Relaxed structures: ScGaAl2O6

One point defect at a time was put into ScGaAl2O6: O vacancy (site 2 of 2); Sc vacancy; Al-on-Ga antisite. The perfect cell has 40 atoms. Its lattice was held, and the atoms relaxed.

A neutral O vacancy (site 2 of 2) in ScGaAl2O6 (R3), 40-atom cell, relaxed in PBEsol (VASP):
39
Lattice="4.9788 2.8745 -4.4149 0 5.749 4.4149 4.9788 -2.8745 4.4149" pbc="T T T"
Al 4.972 2.839 -2.397
O 5.779 1.563 -1.181
O 3.452 2.793 -1.131
O 5.639 4.249 -1.136
Al 7.418 1.432 -0.264
Al 5.023 5.81 -0.29
Al 2.493 1.453 -0.217
Sc 4.954 2.927 0.468
O 6.461 5.555 1.013
O 4.396 7.114 1.016
O 1.594 0.28 1.102
O 6.583 0.259 1.071
O 8.923 1.239 1.079
O 3.959 1.278 1.09
O 1.932 2.817 1.085
O 6.882 2.793 1.057
Al 4.988 0.014 1.994
Al 2.503 4.331 2.024
Al 7.474 4.315 1.973
Ga 4.879 5.617 2.395
Ga 7.477 1.435 2.524
Ga 2.488 1.438 2.553
O 0.981 4.242 3.243
O 5.969 4.175 3.231
O 8.141 5.691 3.223
O 5.827 -1.265 3.266
O 3.443 -0.106 3.253
O 5.668 1.36 3.257
O 3.351 3.039 3.263
O 8.342 3.02 3.256
O 3.125 5.694 3.303
Al 4.999 2.858 4.174
Sc 4.975 -0.029 4.847
Sc 7.458 4.324 4.81
Sc 2.511 4.34 4.874
O 4.113 1.688 5.486
O 6.475 2.699 5.483
O 4.432 4.233 5.484
Ga 4.985 2.895 6.947

A neutral Al-on-Ga antisite in ScGaAl2O6 (R3), 40-atom cell, relaxed in PBEsol (VASP):
{"group": "R3", "cell": {"a": 9.958, "c": 13.245}, "sites": [["Al", "3a", 0, 0, 0.1481], ["Al", "3a", 0, 0, 0.3523], ["Al", "3a", 0, 0, 0.8495], ["Al", "9b", 0.0019, 0.5011, 0.8495], ["Al", "9b", 0.1671, 0.3352, 0.6857], ["Ga", "9b", 0.1666, 0.3333, 0.4758], ["O", "9b", 0.0076, 0.1792, 0.0886], ["O", "9b", 0.008, 0.6852, 0.0874], ["O", "9b", 0.0084, 0.3127, 0.5863], ["O", "9b", 0.0089, 0.8118, 0.5858], ["O", "9b", 0.0119, 0.1598, 0.7545], ["O", "9b", 0.0177, 0.8642, 0.2502], ["O", "9b", 0.175, 0.019, 0.4209], ["O", "9b", 0.1763, 0.1454, 0.9187], ["Sc", "3a", 0, 0, 0.6344], ["Sc", "9b", 0.0013, 0.5011, 0.635]]}
